Relaxed structures: GeSi2N4

In GeSi2N4, a fraction x of the Ge atoms was replaced by Hf. Every composition used one cell of 14 atoms with 2 of these sites, and the atoms and the lattice relaxed.

HfGeSi4N8 (Pm), relaxed in PBEsol (VASP):
{"group": "Pm", "cell": {"a": 7.852, "b": 3.009, "c": 7.871, "beta": 118.02}, "sites": [["Ge", "1b", 0.588, 0.5, 0.8282], ["Hf", "1a", 0.4135, 0, 0.1696], ["N", "1a", 0.0289, 0, 0.6944], ["N", "1a", 0.291, 0, 0.3461], ["N", "1a", 0.6626, 0, 0.9877], ["N", "1a", 0.6993, 0, 0.3551], ["N", "1b", 0.3082, 0.5, 0.9939], ["N", "1b", 0.3242, 0.5, 0.6609], ["N", "1b", 0.7095, 0.5, 0.6718], ["N", "1b", 0.9713, 0.5, 0.2918], ["Si", "1a", 0.7791, 0, 0.6], ["Si", "1a", 0.837, 0, 0.2379], ["Si", "1b", 0.1619, 0.5, 0.7519], ["Si", "1b", 0.2254, 0.5, 0.4109]]}

HfSi2N4 (P21/m), unstable to distortion according to a learned potential, relaxed in PBEsol (VASP):
{"group": "P2_1/m", "cell": {"a": 7.837, "b": 3.051, "c": 7.897, "beta": 115.01}, "sites": [["Hf", "2e", 0.159, 0.75, 0.4326], ["N", "2e", 0.0226, 0.75, 0.6664], ["N", "2e", 0.2908, 0.25, 0.9708], ["N", "2e", 0.3193, 0.75, 0.2824], ["N", "2e", 0.368, 0.75, 0.701], ["Si", "2e", 0.2527, 0.75, 0.8442], ["Si", "2e", 0.3898, 0.25, 0.2164]]}
